Trigonal Cd2AsI from first principles

This crystal was derived from Zn2AsI (R-3m; itself made from MgSe by substitution) by replacing Zn by Cd.

How was it computed?
The geometry is from PBEsol (VASP, 450 eV cutoff) under symmetry constraints. Values from the machine-learned potential PET-MAD-S 1.6 follow a separate relaxation.

Computing times, on virtual CPUs of a shared server
Method | k-points | One run
PBEsol (VASP) | 11×11×11 | 2.3 min on 1 CPU
PET-MAD-S 1.6 | n/a | under 1 s on 1 CPU
One run is the wall time to compute the 4-atom cell from scratch, at fixed geometry with those k-points, plus any analysis of its bands, orbitals and charges, which differs between methods.

A machine-learned potential finds that this structure, once disturbed, distorts and gains at least 9 meV per atom. The density of states is a broadened average over interpolated bands, and can be 20% or more from the value at the Fermi level itself. The formation energy's elemental references include the I2 molecule. The Fermi velocity is from interpolated bands, which at times puts it 10 to 20% too low.

What does the calculation predict?
Property | PBEsol | PET-MAD-S 1.6
Formation energy (eV/atom) | −0.237 | −0.361
Volume per atom (Å³) | 25.99 | 26.93
Bulk modulus (GPa) | n/a | 44
Density of states at E_F (states/eV per atom) | 0.24 | n/a
Mean Fermi velocity (10⁵ m/s) | 6.3 | n/a

It has no band gap in PBEsol.

What is known of its stability?
At 0 K, PET-MAD-S 1.6 finds it unstable, with imaginary vibration at the zone centre (down to 27i cm⁻¹).

Where are the atoms?
The crystal is trigonal (R-3m). Its primitive cell in fractional coordinates:
a, b, c = 4.142, 4.142, 7.397 Å; α, β, γ = 106.26°, 90°, 120°
Cd 0.7312 0.4623 0.1935
Cd 0.2688 0.5377 0.8065
As 0 0 0
I 0.5 0 0.5